Relaxed structures: MgSiN2

Biaxial strain was applied to MgSiN2 in the (001) plane. Positive strain is tensile. Indices refer to the conventional cell of the ordered crystal (I-42d). The atoms and the rest of the lattice relaxed, so that the only stress is the imposed one.

MgSiN2 (I-42d), +0.75% biaxial strain in the (001) plane, relaxed in PBE (VASP):
{"group": "I-42d", "cell": {"a": 4.658, "c": 7.985}, "sites": [["Mg", "4a", 0, 0, 0], ["N", "8d", 0.187, 0.75, 0.625], ["Si", "4b", 0, 0, 0.5]]}

MgSiN2 (I-42d), +1.5% biaxial strain in the (001) plane, relaxed in PBE (VASP):
{"group": "I-42d", "cell": {"a": 4.693, "c": 7.891}, "sites": [["Mg", "4a", 0, 0, 0], ["N", "8d", 0.1865, 0.75, 0.625], ["Si", "4b", 0, 0, 0.5]]}

MgSiN2 (I-42d), +2.25% biaxial strain in the (001) plane, relaxed in PBE (VASP):
{"group": "I-42d", "cell": {"a": 4.727, "c": 7.795}, "sites": [["Mg", "4a", 0, 0, 0], ["N", "8d", 0.1861, 0.75, 0.625], ["Si", "4b", 0, 0, 0.5]]}

MgSiN2 (I-42d), +2.25% biaxial strain in the (001) plane, other dimensions held, relaxed in PBE (VASP):
{"group": "I-42d", "cell": {"a": 4.727, "c": 8.078}, "sites": [["Mg", "4a", 0, 0, 0], ["N", "8d", 0.1841, 0.75, 0.625], ["Si", "4b", 0, 0, 0.5]]}
